Computed properties of V5MoFe2 (I4/mmm)

The starting structure is a calculated one from the Alexandria database (agm005849130).

Our DFT code relaxed the cell in r2SCAN, with our DFT code's soft PAW datasets, plane waves to 500 eV, Gaussian smearing of 0.1 eV. A copy was also relaxed with PBEsol (our DFT code), the machine-learned potential MACE-MPA-0 and the hybrid HSE06 (our DFT code).

Computing times, on virtual CPUs of a shared AMD EPYC server
Method | k-points | One run
r2SCAN (our DFT code) | 9×9×9 | 53 s on 1 CPU
r2SCAN (VASP) | 9×9×9 | not given
PBEsol (our DFT code) | 9×9×9 | 37 s on 1 CPU
mBEEF (VASP) | 9×9×9 | not given
r2SCAN (our DFT code, second run) | 9×9×9 | 32 s on 1 CPU
HSE06 (our DFT code) | 9×9×9 | 56 s on 12 CPUs
MACE-MPA-0 | n/a | under 1 s on 1 CPU
PBEsol+DMFT (w2dynamics) | 8×8×8 | not given
One run is the wall time to compute the 8-atom cell from scratch, at fixed geometry with those k-points, plus any analysis of its bands, orbitals and charges, which differs between methods. DMFT's k-points and times are for primitive cells, which can have fewer atoms, and one run covers its bands and all the iterations of its loop.

The properties listed below are for a state with no moment on Fe. HSE06 tends to make a metal's bands too wide and its moments too large, so a GGA is often nearer to measurement. The density of states is a broadened average over interpolated bands, and can be 20% or more from the value at the Fermi level itself.

Tetragonal, I4/mmm (No. 139), with a = 5.866 Å, c = 5.844 Å
V 2a (0, 0, 0), 8f (1/4, 1/4, 1/4)
Fe 4c (0, 1/2, 0)
Mo 2b (0, 0, 1/2)

Property | r2SCAN | PBEsol | MACE-MPA-0 | HSE06
Formation energy (eV/atom) | −0.037 | −0.165 | −0.101 | 0.105
Bulk modulus (GPa) | n/a | 239 | 222 | 243
Density of states within 0.4 eV of E_F (states/eV per atom) | 0.66 | 0.81 | n/a | 0.40
Shear modulus (GPa) | n/a | 101 | 81 | 117

At 0 K, PBEsol finds no imaginary vibration at the zone centre.